Relaxed structures: Ge4SSeTe2

In Ge4SSeTe2, every Ge atom was replaced by Sn or Pb. Each began in the structure of Ge4SSeTe2, and the atoms and the lattice relaxed within its symmetry.

Ge4SSeTe2 (Pm), relaxed in rev-vdW-DF2 (Quantum ESPRESSO):
{"group": "Pm", "cell": {"a": 4.556, "b": 3.991, "c": 11.155, "beta": 90.53}, "sites": [["Ge", "1a", 0.6036, 0, 0.3638], ["Ge", "1a", 0.9144, 0, 0.8887], ["Ge", "1b", 0.134, 0.5, 0.1257], ["Ge", "1b", 0.406, 0.5, 0.6162], ["S", "1a", 0.4735, 0, 0.1528], ["Se", "1b", 0.9773, 0.5, 0.3471], ["Te", "1a", 0.9922, 0, 0.6421], ["Te", "1b", 0.499, 0.5, 0.8637]]}

Pb4SSeTe2 (Pm), relaxed in rev-vdW-DF2 (Quantum ESPRESSO):
{"group": "Pm", "cell": {"a": 4.529, "b": 4.457, "c": 12.599, "beta": 90.14}, "sites": [["Pb", "1a", 0.745, 0, 0.1083], ["Pb", "1a", 0.7753, 0, 0.6339], ["Pb", "1b", 0.2507, 0.5, 0.3845], ["Pb", "1b", 0.3043, 0.5, 0.869], ["S", "1a", 0.7162, 0, 0.8729], ["Se", "1b", 0.2319, 0.5, 0.6295], ["Te", "1a", 0.741, 0, 0.3761], ["Te", "1b", 0.2356, 0.5, 0.1257]]}

Sn4SSeTe2 (Pm), held on the lattice of Ge4SSeTe2, relaxed in rev-vdW-DF2 (Quantum ESPRESSO):
{"group": "Pm", "cell": {"a": 4.548, "b": 3.996, "c": 11.242, "beta": 90.57}, "sites": [["S", "1a", 0.512, 0, 0.1441], ["Se", "1b", 0.0133, 0.5, 0.3571], ["Sn", "1a", 0.5914, 0, 0.373], ["Sn", "1a", 0.9159, 0, 0.906], ["Sn", "1b", 0.1236, 0.5, 0.1194], ["Sn", "1b", 0.4165, 0.5, 0.5966], ["Te", "1a", 0.9627, 0, 0.6434], ["Te", "1b", 0.4647, 0.5, 0.8604]]}
